Crystal record: VTiRh6 (P4/mmm)

VTiRh6 was derived from VWRh6 (P4/mmm) by replacing W by Ti.

We optimised the atoms and lattice with plane-wave r2SCAN in our DFT code, keeping the symmetry. We then ran all-electron PBEsol+SOC (FLEUR) on the result. For comparison we relaxed it with the hybrid HSE06 (our DFT code) and PBEsol (our DFT code).

Computing times, on virtual CPUs of a shared AMD EPYC server
Method | k-points | One run
r2SCAN (our DFT code) | 7×7×9 | 56 s on 1 CPU
PBEsol (our DFT code) | 7×7×9 | 36 s on 1 CPU
PBEsol+SOC (FLEUR) | 7×7×9 | not given
SCAN+rVV10 (VASP) | 7×7×9 | not given
r2SCAN+SOC (our DFT code) | 7×7×9 | 75 s on 2 CPUs
HSE06 (our DFT code) | 6×6×7 | 62 s on 4 CPUs
HSEsol (our DFT code) | 6×6×7 | 61 s on 4 CPUs
One run is the wall time to compute the 8-atom cell from scratch, at fixed geometry with those k-points, plus any analysis of its bands, orbitals and charges, which differs between methods.

The resistivity is only the part that phonons cause in a perfect, ordered crystal, by the Boltzmann equation with harmonic phonons and no thermal expansion. In tests, half of 74 compounds measured 1.1 to 2 times r2SCAN's value, or 1.2 to 2.1 times PBEsol's, in part from their defects. A quarter measured more, carbides often several times as much, and a few about a third less than was computed. The mean over directions is the inverse of the mean conductivity, and is near a polycrystal's value. HSE06 tends to make a metal's bands too wide and its moments too large, so a GGA is often nearer to measurement. The density of states is a broadened average over interpolated bands, and can be 20% or more from the value at the Fermi level itself.

Tetragonal, P4/mmm (No. 123), with a = 5.369 Å, c = 3.797 Å
V 1a (0, 0, 0)
Rh 2f (0, 1/2, 0), 4k (0.247, 0.247, 1/2)
Ti 1c (1/2, 1/2, 0)

At 0 K, r2SCAN finds no imaginary vibration in a supercell of 128 atoms.

Property | Method and value
Formation energy (eV/atom) | r2SCAN gives −0.554, HSE06 gives −0.658, PBEsol gives −0.529
Volume per atom (Å³) | r2SCAN gives 13.68, HSE06 gives 13.47, PBEsol gives 13.47
Resistivity from phonons at 300 K (mean over directions), in μΩ cm | r2SCAN gives 10.3, PBEsol gives 9.8
Bulk modulus (GPa) | PBEsol gives 274
Density of states at E_F (states/eV per atom) | r2SCAN gives 0.62, HSE06 gives 0.41, PBEsol gives 0.67, PBEsol+SOC gives 0.69
Shear modulus (GPa) | PBEsol gives 164
Debye temperature from elasticity (K) | PBEsol gives 536

It has no band gap in r2SCAN, and the states at the Fermi level are mainly Rh d. It has none in HSE06 or HSEsol either.